Relaxed structures: BeAg2SnSe4

Films of BeAg2SnSe4 with (100) faces were cut to different thicknesses. Each has the bulk's composition, and bare surfaces. The in-plane lattice was held at the bulk's, and all atoms relaxed.

The (100) surface of BeAg2SnSe4 (I-4), 5.9 Å film, relaxed in r2SCAN:
16
Lattice="5.9925 0 0 0 10.9197 0 0 0 18.5977" pbc="T T F"
Se 4.041 0.738 6.947
Se 1.209 10.645 7.111
Sn 5.025 8.999 7.183
Ag 0.051 1.669 8.2
Ag 2.921 5.212 8.158
Se 1.131 6.97 8.514
Be 2.809 0.081 8.701
Se 4.962 3.905 8.893
Se 4.026 9.365 9.704
Be 0.187 5.541 9.897
Se 1.865 1.51 10.084
Ag 2.945 7.129 10.397
Ag 0.075 10.672 10.44
Sn 3.964 3.539 11.415
Se 1.788 5.185 11.487
Se 4.947 6.197 11.651

The (100) surface of BeAg2SnSe4 (I-4), 5.9 Å film, relaxed in PBEsol:
16
Lattice="5.8898 0 0 0 10.977 0 0 0 18.5977" pbc="T T F"
Se 3.926 0.636 6.964
Se 1.166 10.688 7.137
Sn 4.921 8.97 7.334
Ag 0.019 1.687 8.151
Ag 2.911 5.346 8.18
Se 1.139 7.069 8.546
Be 2.731 0.061 8.756
Se 4.902 3.961 8.765
Be 0.214 5.549 9.842
Se 3.932 9.45 9.833
Se 1.806 1.581 10.052
Ag 2.926 7.175 10.447
Ag 0.034 10.835 10.417
Sn 3.913 3.482 11.264
Se 1.779 5.199 11.461
Se 4.909 6.125 11.634

The (100) surface of BeAg2SnSe4 (I-4), 8.8 Å film, relaxed in r2SCAN:
24
Lattice="5.9925 0 0 0 10.9197 0 0 0 21.5426" pbc="T T F"
Se 4.911 0.29 6.025
Se 2.749 10.217 6.247
Sn 4.984 8.635 7.168
Ag 5.124 1.754 8.162
Be 2.993 10.878 8.314
Ag 2.9 5.595 8.8
Se 1.747 1.595 8.945
Se 0.937 6.963 9.225
Se 4.806 4.136 9.402
Se 4.36 9.755 9.476
Ag 0 0.476 10.771
Sn 2.996 2.913 10.771
Be 0 5.731 10.771
Ag 2.996 7.741 10.771
Se 1.186 4.136 12.14
Se 1.633 9.755 12.067
Se 5.056 6.963 12.318
Se 4.245 1.595 12.598
Ag 3.092 5.595 12.743
Be 2.999 10.878 13.229
Ag 0.869 1.754 13.381
Sn 1.008 8.635 14.374
Se 3.244 10.217 15.296
Se 1.082 0.29 15.517

The (100) surface of BeAg2SnSe4 (I-4), 8.8 Å film, relaxed in PBEsol:
24
Lattice="5.8898 0 0 0 10.977 0 0 0 21.5426" pbc="T T F"
Se 4.603 0.441 6.163
Se 2.63 10.084 6.368
Sn 5.081 8.83 7.234
Be 3.02 10.968 8.325
Ag 4.95 1.711 8.364
Ag 2.839 5.593 8.871
Se 1.683 1.586 8.958
Se 0.915 6.995 9.24
Se 4.765 4.182 9.382
Se 4.288 9.775 9.564
Ag 0 0.454 10.771
Sn 2.945 2.949 10.771
Be 0 5.721 10.771
Ag 2.945 7.759 10.771
Se 1.601 9.775 11.979
Se 1.125 4.182 12.16
Se 4.974 6.995 12.303
Se 4.207 1.586 12.585
Ag 3.051 5.593 12.671
Ag 0.94 1.711 13.179
Be 2.87 10.968 13.217
Sn 0.809 8.83 14.309
Se 3.26 10.084 15.174
Se 1.287 0.441 15.379

The (100) surface of BeAg2SnSe4 (I-4), 11.8 Å film, relaxed in r2SCAN:
32
Lattice="5.9925 0 0 0 10.9197 0 0 0 24.4875" pbc="T T F"
Se 3.901 0.137 6.155
Se 1.126 10.636 6.547
Sn 5.266 8.613 7.11
Ag 5.392 1.468 7.865
Be 2.874 0.003 8.121
Ag 2.999 5.612 8.906
Se 1.771 1.636 9.135
Se 0.932 6.93 9.158
Se 4.205 9.667 9.342
Se 4.85 4.015 9.416
Ag 0.019 0.255 10.564
Be 0.106 5.534 10.638
Ag 2.736 7.969 10.75
Sn 3.085 2.884 10.942
Se 4.662 6.686 12.037
Se 1.411 4.392 12.139
Se 1.585 9.852 12.349
Se 4.327 1.226 12.45
Sn 5.904 8.344 13.546
Ag 0.26 2.509 13.738
Be 2.891 0.074 13.85
Ag 2.977 5.715 13.924
Se 4.784 4.207 15.146
Se 4.139 9.475 15.071
Se 2.064 1.47 15.329
Se 1.226 7.096 15.353
Ag 5.99 0.153 15.581
Be 0.123 5.463 16.366
Ag 3.596 6.928 16.622
Sn 3.722 3.153 17.377
Se 1.87 5.176 17.94
Se 5.088 5.597 18.333

The (100) surface of BeAg2SnSe4 (I-4), 11.8 Å film, relaxed in PBEsol:
32
Lattice="5.8898 0 0 0 10.977 0 0 0 24.4875" pbc="T T F"
Se 4.136 0.174 6.238
Se 1.321 10.763 6.539
Sn 5.421 8.733 7.204
Be 2.95 0.037 8.169
Ag 5.097 1.612 8.162
Se 1.736 1.636 9.113
Ag 2.94 5.582 9.076
Se 0.904 6.903 9.262
Se 4.219 9.719 9.4
Se 4.779 3.997 9.497
Ag 0.074 0.264 10.587
Be 0.09 5.494 10.739
Ag 2.731 8.043 10.691
Sn 2.997 2.842 11.003
Se 4.52 6.669 12.028
Se 1.353 4.371 12.246
Se 1.592 9.859 12.242
Se 4.315 1.181 12.46
Sn 5.838 8.331 13.485
Be 2.855 0.005 13.749
Ag 0.214 2.554 13.797
Ag 2.871 5.753 13.901
Se 4.055 9.485 14.991
Se 4.615 4.23 15.088
Se 2.041 1.414 15.225
Ag 0.005 0.094 15.412
Se 1.209 7.124 15.375
Be 5.885 5.525 16.318
Ag 3.737 7.1 16.325
Sn 3.414 3.244 17.283
Se 1.624 5.275 17.948
Se 4.698 5.663 18.25

The (100) surface of BeAg2SnSe4 (I-4), 14.7 Å film, relaxed in r2SCAN:
40
Lattice="5.9925 0 0 0 10.9197 0 0 0 27.4324" pbc="T T F"
Se 3.891 0.079 6.119
Se 1.12 10.574 6.52
Sn 5.263 8.551 7.105
Ag 5.395 1.381 7.835
Be 2.875 10.876 8.088
Ag 3.012 5.63 8.859
Se 1.752 1.577 9.113
Se 0.946 6.945 9.123
Se 4.223 9.654 9.322
Se 4.848 4.033 9.391
Ag 0.067 0.172 10.614
Be 0.104 5.562 10.596
Ag 2.782 7.927 10.72
Sn 3.069 2.871 10.877
Se 1.4 4.41 12.065
Se 4.748 6.756 12.051
Se 4.338 1.273 12.418
Se 1.639 9.73 12.386
Be 2.996 0.018 13.716
Ag 0 2.879 13.716
Ag 2.996 5.75 13.716
Sn 0 8.286 13.716
Se 1.654 1.273 15.014
Se 4.354 9.73 15.047
Se 4.592 4.41 15.367
Se 1.245 6.756 15.381
Sn 2.923 2.871 16.556
Ag 3.21 7.927 16.713
Ag 5.925 0.172 16.819
Be 5.888 5.562 16.836
Se 1.145 4.033 18.041
Se 1.769 9.654 18.111
Se 4.241 1.577 18.319
Se 5.046 6.945 18.31
Ag 2.981 5.63 18.573
Be 3.117 10.876 19.344
Ag 0.597 1.381 19.597
Sn 0.729 8.551 20.327
Se 4.872 10.574 20.912
Se 2.101 0.079 21.313

The (100) surface of BeAg2SnSe4 (I-4), 14.7 Å film, relaxed in PBEsol:
40
Lattice="5.8898 0 0 0 10.977 0 0 0 27.4324" pbc="T T F"
Se 3.873 0.095 6.222
Se 1.109 10.732 6.624
Sn 5.221 8.659 7.182
Ag 5.175 1.369 8.083
Be 2.853 10.959 8.2
Ag 2.963 5.606 9.017
Se 1.693 1.599 9.171
Se 0.934 6.949 9.179
Se 4.176 9.714 9.427
Se 4.792 4.015 9.451
Ag 0.088 0.187 10.685
Be 0.107 5.564 10.652
Ag 2.727 7.968 10.731
Sn 3.004 2.882 10.961
Se 4.633 6.782 12.046
Se 1.35 4.446 12.159
Se 1.628 9.768 12.358
Se 4.297 1.246 12.46
Ag 0 2.864 13.716
Ag 2.945 5.802 13.716
Sn 0 8.315 13.716
Be 2.945 10.967 13.716
Se 1.593 1.246 14.972
Se 4.262 9.768 15.074
Se 4.54 4.446 15.274
Se 1.257 6.782 15.386
Sn 2.886 2.882 16.472
Ag 5.801 0.187 16.747
Ag 3.162 7.968 16.701
Be 5.783 5.564 16.781
Se 1.098 4.015 17.981
Se 1.714 9.714 18.005
Se 4.197 1.599 18.262
Se 4.956 6.949 18.254
Ag 2.927 5.606 18.416
Be 3.037 10.959 19.233
Ag 0.715 1.369 19.349
Sn 0.669 8.659 20.251
Se 4.781 10.732 20.809
Se 2.017 0.095 21.211
